Computed properties of NaGaGeO4 (I-4)

The starting structure is a calculated one, made by putting other elements into a structure from the Materials Project or the Crystallography Open Database and relaxing it with the learned potential PET-OMat.

How was it computed?
VASP relaxed the cell in r2SCAN, with PBE PAW potentials (O, Na_pv, Ga_d, Ge_d), a 520 eV cutoff, Gaussian smearing of 0.02 eV. That geometry also served for the hybrid HSE06 (VASP).

Computing times, on virtual CPUs of a shared AMD EPYC server
Method | k-points | One run
r2SCAN (VASP) | 6×6×6 | 3.8 min on 1 CPU
revTPSS (VASP) | 6×6×6 | 4.7 min on 1 CPU
MS1 (VASP) | 6×6×6 | 4.3 min on 1 CPU
DD-PBE0 (VASP) | 4×4×4 | 5.3 min on 16 CPUs
HSE06 (VASP) | 3×3×3 | 2.7 min on 6 CPUs
RPA@r2SCAN (VASP) | n/a | 36 min on 16 CPUs
HSE06+BSE (VASP) | 7×7×7 | 25 min on 16 CPUs
One run is the wall time to compute the 7-atom cell from scratch, at fixed geometry with those k-points, plus any analysis of its bands, orbitals and charges, which differs between methods. One run of DD-PBE0 (VASP) leaves out the run for its permittivity. Semilocal runs correct the energies, forces and stresses of HSE06 (VASP) for a coarse k-mesh, and a single run's time leaves them out. The time of a method with +BSE in its name includes its semilocal bands and screening, but not the run whose gap it borrows. The RPA's time for a cell covers about twenty starts of its program, on the primitive cell and several k-meshes, which count as one run.

For the thermal conductivity, force constants were fitted to randomly displaced supercells, with k-meshes of their own, for the phonons' Boltzmann equation with three-phonon, four-phonon and isotope scattering. The crystal is perfect, ordered and at its 0 K volume, and conduction and scattering by electrons are left out. With r2SCAN or PBEsol, half of about 90 measured crystals came within a fifth and nine in ten within a factor of 2, not counting the softest and most anharmonic, for which no value is given. Heat that tunnels between modes is added, by Wigner's formula. Where no program gave Born charges under r2SCAN, PBEsol's were used, which in eleven tests changed a value by up to 4%. The HSE06 k-mesh is coarse, which can put its gap about 0.05 eV off.

Where are the atoms?
The crystal is tetragonal (I-4). Its primitive cell in JSON:
{"lattice_angstrom": [[-2.5483, 2.5483, 3.8449], [2.5483, -2.5483, 3.8449], [2.5483, 2.5483, -3.8449]], "species": ["O", "O", "O", "O", "Na", "Ga", "Ge"], "fractional": [[0.2156, 0.6205, 0.0801], [0.3795, 0.4596, 0.595], [0.5404, 0.1354, 0.9199], [0.8646, 0.7844, 0.405], [0.0, 0.0, 0.0], [0.25, 0.75, 0.5], [0.5, 0.5, 0.0]]}

What is known of its stability?
At 0 K, PBEsol in the program VASP finds no imaginary vibration at the zone centre. The RPA's numerical error is about 5 meV per atom in a crystal with a clear gap and 15 in one without, or at times three times that, so it doesn't resolve smaller differences. In RPA@r2SCAN (VASP), at the r2SCAN geometry, this crystal's formation energy from the elements is −2.041 eV/atom.

What does the calculation predict?
Method | Band gap (eV) | Formation energy (eV/atom) | Volume per atom (Å³) | Mean lattice thermal conductivity at 300 K (W/(m K))
r2SCAN | 3.98 | −1.995 | 14.27 | 4.06
HSE06 | 5.20 | n/a | n/a | n/a

In r2SCAN the gap is indirect; the valence edge is mainly O p. The hybrid DD-PBE0 in the program VASP disagrees on the band gap, giving 6.87 eV. Excitons were added by the Bethe-Salpeter equation (HSE06+BSE, in VASP), on r2SCAN bands moved rigidly to the gap of HSE06. In tests, such excitons' binding energies lay 10 to 90% above those of published calculations. The ions are held still. In a polar crystal their screening weakens the real binding, at times severalfold if it is well under 1 eV. The equation's k-mesh and limited bands can put its refractive index 5% off, or 10% near the absorption edge. HSE06's gap is often 1 to 3 eV too narrow in a wide-gap crystal, and about 1 eV in a thin film, which puts the excitons too low by as much, and an index up to 15% too high. In HSE06+BSE, the lowest direct exciton's binding energy is 0.83 eV, the lowest bright exciton's energy is 4.52 eV and the mean refractive index at 589 nm is 1.76. The binding energy counts from the smallest direct gap, and that exciton is bright.